Relaxed structures: Ni2CuSn

Biaxial strain was applied to Ni2CuSn in the (001) plane. Positive strain is tensile. The atoms and the rest of the lattice relaxed, so that the only stress is the imposed one.

Ni2CuSn (I4/mmm), relaxed in r2SCAN (our DFT code):
{"group": "I4/mmm", "cell": {"a": 3.857, "c": 6.951}, "sites": [["Cu", "2a", 0, 0, 0], ["Ni", "4d", 0, 0.5, 0.25], ["Sn", "2b", 0, 0, 0.5]]}

Ni2CuSn (I4/mmm), relaxed in PBEsol (our DFT code):
{"group": "I4/mmm", "cell": {"a": 3.826, "c": 6.988}, "sites": [["Cu", "2a", 0, 0, 0], ["Ni", "4d", 0, 0.5, 0.25], ["Sn", "2b", 0, 0, 0.5]]}

Ni2CuSn (I4/mmm), relaxed in r2SCAN+rVV10 (our DFT code):
{"group": "I4/mmm", "cell": {"a": 3.838, "c": 6.94}, "sites": [["Cu", "2a", 0, 0, 0], ["Ni", "4d", 0, 0.5, 0.25], ["Sn", "2b", 0, 0, 0.5]]}

Ni2CuSn (I4/mmm), relaxed in SCAN+rVV10 (VASP):
{"group": "I4/mmm", "cell": {"a": 3.806, "c": 7.01}, "sites": [["Cu", "2a", 0, 0, 0], ["Ni", "4d", 0, 0.5, 0.25], ["Sn", "2b", 0, 0, 0.5]]}

Ni2CuSn (I4/mmm), relaxed in HSE06 (our DFT code) (doubtful: it relaxed to a cell whose proportions differ from the given one's by over 8%):
{"group": "I4/mmm", "cell": {"a": 4.008, "c": 6.478}, "sites": [["Cu", "2a", 0, 0, 0], ["Ni", "4d", 0, 0.5, 0.25], ["Sn", "2b", 0, 0, 0.5]]}

Ni2CuSn (I4/mmm), relaxed in LDA (CP2K):
{"group": "I4/mmm", "cell": {"a": 3.792, "c": 6.915}, "sites": [["Cu", "2a", 0, 0, 0], ["Ni", "4d", 0, 0.5, 0.25], ["Sn", "2b", 0, 0, 0.5]]}

Ni2CuSn (I4/mmm), -2% biaxial strain in the (001) plane, relaxed in r2SCAN (our DFT code):
{"group": "I4/mmm", "cell": {"a": 3.78, "c": 7.159}, "sites": [["Cu", "2a", 0, 0, 0], ["Ni", "4d", 0, 0.5, 0.25], ["Sn", "2b", 0, 0, 0.5]]}

Ni2CuSn (I4/mmm), -2% biaxial strain in the (001) plane, relaxed in PBEsol (our DFT code):
{"group": "I4/mmm", "cell": {"a": 3.749, "c": 7.189}, "sites": [["Cu", "2a", 0, 0, 0], ["Ni", "4d", 0, 0.5, 0.25], ["Sn", "2b", 0, 0, 0.5]]}

Ni2CuSn (I4/mmm), -2% biaxial strain in the (001) plane, relaxed in r2SCAN+rVV10 (our DFT code):
{"group": "I4/mmm", "cell": {"a": 3.762, "c": 7.144}, "sites": [["Cu", "2a", 0, 0, 0], ["Ni", "4d", 0, 0.5, 0.25], ["Sn", "2b", 0, 0, 0.5]]}

Ni2CuSn (I4/mmm), -2% biaxial strain in the (001) plane, relaxed in SCAN+rVV10 (VASP):
{"group": "I4/mmm", "cell": {"a": 3.73, "c": 7.205}, "sites": [["Cu", "2a", 0, 0, 0], ["Ni", "4d", 0, 0.5, 0.25], ["Sn", "2b", 0, 0, 0.5]]}

Ni2CuSn (I4/mmm), -2% biaxial strain in the (001) plane, relaxed in HSE06 (our DFT code) (doubtful: it relaxed to a cell whose proportions differ from the given one's by over 8%):
{"group": "I4/mmm", "cell": {"a": 3.927, "c": 6.749}, "sites": [["Cu", "2a", 0, 0, 0], ["Ni", "4d", 0, 0.5, 0.25], ["Sn", "2b", 0, 0, 0.5]]}

Ni2CuSn (I4/mmm), -1% biaxial strain in the (001) plane, relaxed in r2SCAN (our DFT code):
{"group": "I4/mmm", "cell": {"a": 3.819, "c": 7.066}, "sites": [["Cu", "2a", 0, 0, 0], ["Ni", "4d", 0, 0.5, 0.25], ["Sn", "2b", 0, 0, 0.5]]}

Ni2CuSn (I4/mmm), -1% biaxial strain in the (001) plane, relaxed in PBEsol (our DFT code):
{"group": "I4/mmm", "cell": {"a": 3.787, "c": 7.09}, "sites": [["Cu", "2a", 0, 0, 0], ["Ni", "4d", 0, 0.5, 0.25], ["Sn", "2b", 0, 0, 0.5]]}

Ni2CuSn (I4/mmm), -1% biaxial strain in the (001) plane, relaxed in r2SCAN+rVV10 (our DFT code):
{"group": "I4/mmm", "cell": {"a": 3.8, "c": 7.05}, "sites": [["Cu", "2a", 0, 0, 0], ["Ni", "4d", 0, 0.5, 0.25], ["Sn", "2b", 0, 0, 0.5]]}

Ni2CuSn (I4/mmm), -1% biaxial strain in the (001) plane, relaxed in SCAN+rVV10 (VASP):
{"group": "I4/mmm", "cell": {"a": 3.768, "c": 7.091}, "sites": [["Cu", "2a", 0, 0, 0], ["Ni", "4d", 0, 0.5, 0.25], ["Sn", "2b", 0, 0, 0.5]]}

Ni2CuSn (I4/mmm), -1% biaxial strain in the (001) plane, relaxed in HSE06 (our DFT code) (doubtful: it relaxed to a cell whose proportions differ from the given one's by over 8%):
{"group": "I4/mmm", "cell": {"a": 3.967, "c": 6.579}, "sites": [["Cu", "2a", 0, 0, 0], ["Ni", "4d", 0, 0.5, 0.25], ["Sn", "2b", 0, 0, 0.5]]}

Ni2CuSn (I4/mmm), +1% biaxial strain in the (001) plane, relaxed in r2SCAN (our DFT code):
{"group": "I4/mmm", "cell": {"a": 3.896, "c": 6.826}, "sites": [["Cu", "2a", 0, 0, 0], ["Ni", "4d", 0, 0.5, 0.25], ["Sn", "2b", 0, 0, 0.5]]}

Ni2CuSn (I4/mmm), +1% biaxial strain in the (001) plane, relaxed in PBEsol (our DFT code):
{"group": "I4/mmm", "cell": {"a": 3.864, "c": 6.87}, "sites": [["Cu", "2a", 0, 0, 0], ["Ni", "4d", 0, 0.5, 0.25], ["Sn", "2b", 0, 0, 0.5]]}

Ni2CuSn (I4/mmm), +1% biaxial strain in the (001) plane, relaxed in r2SCAN+rVV10 (our DFT code):
{"group": "I4/mmm", "cell": {"a": 3.877, "c": 6.819}, "sites": [["Cu", "2a", 0, 0, 0], ["Ni", "4d", 0, 0.5, 0.25], ["Sn", "2b", 0, 0, 0.5]]}

Ni2CuSn (I4/mmm), +1% biaxial strain in the (001) plane, relaxed in SCAN+rVV10 (VASP):
{"group": "I4/mmm", "cell": {"a": 3.844, "c": 6.899}, "sites": [["Cu", "2a", 0, 0, 0], ["Ni", "4d", 0, 0.5, 0.25], ["Sn", "2b", 0, 0, 0.5]]}

Ni2CuSn (I4/mmm), +1% biaxial strain in the (001) plane, relaxed in HSE06 (our DFT code) (doubtful: it relaxed to a cell whose proportions differ from the given one's by over 8%):
{"group": "I4/mmm", "cell": {"a": 4.048, "c": 6.362}, "sites": [["Cu", "2a", 0, 0, 0], ["Ni", "4d", 0, 0.5, 0.25], ["Sn", "2b", 0, 0, 0.5]]}

Ni2CuSn (I4/mmm), +2% biaxial strain in the (001) plane, relaxed in r2SCAN (our DFT code):
{"group": "I4/mmm", "cell": {"a": 3.934, "c": 6.701}, "sites": [["Cu", "2a", 0, 0, 0], ["Ni", "4d", 0, 0.5, 0.25], ["Sn", "2b", 0, 0, 0.5]]}

Ni2CuSn (I4/mmm), +2% biaxial strain in the (001) plane, relaxed in PBEsol (our DFT code):
{"group": "I4/mmm", "cell": {"a": 3.902, "c": 6.737}, "sites": [["Cu", "2a", 0, 0, 0], ["Ni", "4d", 0, 0.5, 0.25], ["Sn", "2b", 0, 0, 0.5]]}

Ni2CuSn (I4/mmm), +2% biaxial strain in the (001) plane, relaxed in r2SCAN+rVV10 (our DFT code):
{"group": "I4/mmm", "cell": {"a": 3.915, "c": 6.691}, "sites": [["Cu", "2a", 0, 0, 0], ["Ni", "4d", 0, 0.5, 0.25], ["Sn", "2b", 0, 0, 0.5]]}

Ni2CuSn (I4/mmm), +2% biaxial strain in the (001) plane, relaxed in SCAN+rVV10 (VASP):
{"group": "I4/mmm", "cell": {"a": 3.882, "c": 6.755}, "sites": [["Cu", "2a", 0, 0, 0], ["Ni", "4d", 0, 0.5, 0.25], ["Sn", "2b", 0, 0, 0.5]]}

Ni2CuSn (I4/mmm), +2% biaxial strain in the (001) plane, relaxed in HSE06 (our DFT code) (doubtful: it relaxed to a cell whose proportions differ from the given one's by over 8%):
{"group": "I4/mmm", "cell": {"a": 4.088, "c": 6.229}, "sites": [["Cu", "2a", 0, 0, 0], ["Ni", "4d", 0, 0.5, 0.25], ["Sn", "2b", 0, 0, 0.5]]}

Ni2CuSn (I4/mmm), +2% biaxial strain in the (001) plane, relaxed in LDA (CP2K):
{"group": "I4/mmm", "cell": {"a": 3.867, "c": 6.674}, "sites": [["Cu", "2a", 0, 0, 0], ["Ni", "4d", 0, 0.5, 0.25], ["Sn", "2b", 0, 0, 0.5]]}

Ni2CuSn (I4/mmm), +2% biaxial strain in the (001) plane, other dimensions held, relaxed in r2SCAN (our DFT code):
{"group": "I4/mmm", "cell": {"a": 3.934, "c": 6.952}, "sites": [["Cu", "2a", 0, 0, 0], ["Ni", "4d", 0, 0.5, 0.25], ["Sn", "2b", 0, 0, 0.5]]}

Ni2CuSn (I4/mmm), +2% biaxial strain in the (001) plane, other dimensions held, relaxed in PBEsol (our DFT code):
{"group": "I4/mmm", "cell": {"a": 3.902, "c": 6.989}, "sites": [["Cu", "2a", 0, 0, 0], ["Ni", "4d", 0, 0.5, 0.25], ["Sn", "2b", 0, 0, 0.5]]}

Ni2CuSn (I4/mmm), +2% biaxial strain in the (001) plane, other dimensions held, relaxed in r2SCAN+rVV10 (our DFT code):
{"group": "I4/mmm", "cell": {"a": 3.915, "c": 6.94}, "sites": [["Cu", "2a", 0, 0, 0], ["Ni", "4d", 0, 0.5, 0.25], ["Sn", "2b", 0, 0, 0.5]]}

Ni2CuSn (I4/mmm), +2% biaxial strain in the (001) plane, other dimensions held, relaxed in SCAN+rVV10 (VASP):
{"group": "I4/mmm", "cell": {"a": 3.882, "c": 7.01}, "sites": [["Cu", "2a", 0, 0, 0], ["Ni", "4d", 0, 0.5, 0.25], ["Sn", "2b", 0, 0, 0.5]]}

Ni2CuSn (I4/mmm), +2% biaxial strain in the (001) plane, other dimensions held, relaxed in HSE06 (our DFT code) (doubtful: it relaxed to a cell whose proportions differ from the given one's by over 8%):
{"group": "I4/mmm", "cell": {"a": 4.088, "c": 6.479}, "sites": [["Cu", "2a", 0, 0, 0], ["Ni", "4d", 0, 0.5, 0.25], ["Sn", "2b", 0, 0, 0.5]]}
